Relaxed structures: WS2

A uniaxial stress strained a sheet of WS2 in its plane, at right angles to a shortest lattice vector. Positive strain is tensile. The atoms and the rest of the lattice relaxed, so that the only stress is the imposed one.

A sheet of WS2, +0.5% uniaxial strain in its plane, at right angles to a shortest lattice vector, relaxed in PBEsol (VASP):
3
Lattice="0 3.1429 0 -2.7382 -1.5714 0 0 0 16.1454" pbc="T T F"
S -1.826 0 6.507
W -0.911 1.571 8.073
S -1.826 0 9.638

A sheet of WS2, +1% uniaxial strain in its plane, at right angles to a shortest lattice vector, relaxed in PBEsol (VASP):
3
Lattice="0 3.1398 0 -2.7518 -1.5699 0 0 0 16.1454" pbc="T T F"
S -1.836 0 6.51
W -0.915 1.57 8.073
S -1.836 0 9.636

A sheet of WS2, +2% uniaxial strain in its plane, at right angles to a shortest lattice vector, relaxed in PBEsol (VASP):
3
Lattice="0 3.1339 0 -2.7791 -1.567 0 0 0 16.1454" pbc="T T F"
S -1.855 0 6.514
W -0.921 1.567 8.073
S -1.855 0 9.631

A sheet of WS2, +2% uniaxial strain in its plane, at right angles to a shortest lattice vector, other dimensions held, relaxed in PBEsol (VASP):
3
Lattice="0 3.1461 0 -2.7791 -1.573 0 0 0 16.1454" pbc="T T F"
S -1.855 0 6.517
W -0.922 1.573 8.073
S -1.855 0 9.629
